Crystal record: AgGa2Zn5 (I4/mmm)

This crystal was modelled from AgGa2Al5 (C2/m) by replacing Al by Zn.

We optimised the atoms and lattice with plane-wave PBEsol in our DFT code, keeping the symmetry. For comparison we relaxed it with the hybrid HSE06 (our DFT code) and the machine-learned potential PET-MAD-S 1.6.

Computing times, on virtual CPUs of a shared AMD EPYC server
Method | k-points | One run
PBEsol (our DFT code) | 7×7×9 | 58 s on 1 CPU
r2SCAN (GPAW) | 7×7×9 | not given
HSE03 (our DFT code) | 6×6×7 | 66 s on 6 CPUs
HSE06 (our DFT code) | 6×6×7 | 75 s on 6 CPUs
PET-MAD-S 1.6 | n/a | under 1 s on 1 CPU
One run is the wall time to compute the 8-atom cell from scratch, at fixed geometry with those k-points, plus any analysis of its bands, orbitals and charges, which differs between methods.

A machine-learned potential finds that this structure, once disturbed, distorts and gains at least 6 meV per atom. HSE06 tends to make a metal's bands too wide and its moments too large, so a GGA is often nearer to measurement. The density of states is a broadened average over interpolated bands, and can be 20% or more from the value at the Fermi level itself.

data_AgGa2Zn5
_symmetry_space_group_name_H-M 'I4/mmm'
_symmetry_Int_Tables_number 139
_cell_length_a 5.551
_cell_length_b 5.551
_cell_length_c 7.88
_cell_angle_alpha 90
_cell_angle_beta 90
_cell_angle_gamma 90
loop_
_atom_site_label
_atom_site_fract_x
_atom_site_fract_y
_atom_site_fract_z
Zn1 0 0 0.5
Zn2 0.25 0.25 0.25
Ga1 0 0.5 0
Ag1 0 0 0

Formation energy (eV/atom): PBEsol gives 0.027, HSE06 gives 0.032, PET-MAD-S 1.6 gives 0.035
Volume per atom (Å³): PBEsol gives 15.18, HSE06 gives 16.07, PET-MAD-S 1.6 gives 15.33
Bulk modulus (GPa): PET-MAD-S 1.6 gives 78
Density of states at E_F (states/eV per atom): PBEsol gives 0.29, HSE06 gives 0.25
Highest phonon at Γ (cm⁻¹): PBEsol gives 191, PET-MAD-S 1.6 gives 188

It has no band gap in PBEsol, and the states at the Fermi level are mainly Ga p and Zn s. It has none in HSE03 or HSE06 either. With 10×10×11 k-points in place of 7×7×9, PBEsol gives a density of states at E_F of 0.32 states/eV per atom.

At 0 K, PBEsol finds almost no stiffness against one strain. In PBEsol it is unstable against its elements.